Relaxed structures: Zn2SbBr

In Zn2SbBr, every Zn atom was replaced by Mg, Ca, Cu or Cd. Each began in the structure of Zn2SbBr, and the atoms and the lattice relaxed within its symmetry.

Zn2SbBr (P3m1), unstable to distortion according to a learned potential, relaxed in PBEsol (Quantum ESPRESSO):
{"group": "P3m1", "cell": {"a": 4.363, "c": 6.793}, "sites": [["Br", "1c", "2/3", "1/3", 0.3723], ["Sb", "1a", 0, 0, 0.9023], ["Zn", "1a", 0, 0, 0.5302], ["Zn", "1c", "2/3", "1/3", 0.9492]]}
